Trigonal LiAgTa2O6 from first principles

LiAgTa2O6 was derived from AgTaO3 (R-3c) by making a 2 + 2 superlattice of Ag and Li (0001) planes (on the ordered crystal's own axes).

PBEsol: plane-wave DFT (Quantum ESPRESSO), gave the structure
HSE06@PBE: hybrid DFT (GPAW), at the PBEsol geometry
MACE-MPA-0: machine-learned potential, relaxed for itself

Computing times, on virtual CPUs of a shared server
Method | k-points | One run
PBEsol (Quantum ESPRESSO) | 5×5×5 | 4.3 min on 8 CPUs
HSE06@PBE (GPAW) | 3×3×3 | not given
MACE-MPA-0 | n/a | 1 s on 1 CPU
One run is the wall time to compute the 20-atom cell from scratch, at fixed geometry with those k-points, plus any analysis of its bands, orbitals and charges, which differs between methods.

The HSE06@PBE k-mesh misses a band edge, which was reached by a step of 0.58 eV along the PBEsol bands.

The crystal is trigonal (R-3). Its primitive cell in POSCAR format:
LiAgTa2O6
1.0
2.6693 -4.6234 0
-5.3387 0 0
2.6693 1.5411 -9.2037
O Li Ag Ta
12 2 2 4
Direct
0.0476 0.2411 0.8678
0.5141 0.2507 0.3781
0.6267 0.6743 0.8678
0.1275 0.6416 0.3781
0.1935 0.8202 0.8678
0.7365 0.864 0.3781
0.4859 0.7493 0.6219
0.9524 0.7589 0.1322
0.2635 0.136 0.6219
0.8065 0.1798 0.1322
0.8725 0.3584 0.6219
0.3733 0.3257 0.1322
0.8903 0.7806 0.6709
0.1097 0.2194 0.3291
0.3724 0.7448 0.1173
0.6276 0.2552 0.8827
0.2457 0.4914 0.7372
0.7543 0.5086 0.2628
0 0 0
0.5 0 0.5

Property | PBEsol | HSE06@PBE | MACE-MPA-0
Band gap (eV) | 1.91 | 3.84 | n/a
Formation energy (eV/atom) | −2.385 | n/a | −2.493
Volume per atom (Å³) | 11.36 | n/a | 11.80
Bulk modulus (GPa) | n/a | n/a | 146

In PBEsol the gap is direct in this ordered cell; the valence edge is mainly Ag d and O p; the conduction edge is mainly Ta d.

At 0 K, MACE-MPA-0 finds no imaginary vibration in a supercell of 80 atoms.